Relaxed structures: CdF2

Hydrostatic pressure was applied to CdF2. The atoms and the lattice relaxed at each pressure.

CdF2 (Fm-3m), at 1.5 GPa, relaxed in r2SCAN (VASP):
{"group": "Fm-3m", "cell": {"a": 5.381}, "sites": [["Cd", "4a", 0, 0, 0], ["F", "8c", 0.25, 0.25, 0.25]]}

CdF2 (Fm-3m), at 1.5 GPa, relaxed in LDA (ABINIT):
{"group": "Fm-3m", "cell": {"a": 5.277}, "sites": [["Cd", "4a", 0, 0, 0], ["F", "8c", 0.25, 0.25, 0.25]]}

CdF2 (Fm-3m), at 3 GPa, relaxed in r2SCAN (VASP):
{"group": "Fm-3m", "cell": {"a": 5.36}, "sites": [["Cd", "4a", 0, 0, 0], ["F", "8c", 0.25, 0.25, 0.25]]}

CdF2 (Fm-3m), at 3 GPa, relaxed in LDA (ABINIT):
{"group": "Fm-3m", "cell": {"a": 5.258}, "sites": [["Cd", "4a", 0, 0, 0], ["F", "8c", 0.25, 0.25, 0.25]]}

CdF2 (Fm-3m), at 4.5 GPa, relaxed in r2SCAN (VASP):
{"group": "Fm-3m", "cell": {"a": 5.339}, "sites": [["Cd", "4a", 0, 0, 0], ["F", "8c", 0.25, 0.25, 0.25]]}

CdF2 (Fm-3m), at 4.5 GPa, relaxed in LDA (ABINIT):
{"group": "Fm-3m", "cell": {"a": 5.24}, "sites": [["Cd", "4a", 0, 0, 0], ["F", "8c", 0.25, 0.25, 0.25]]}
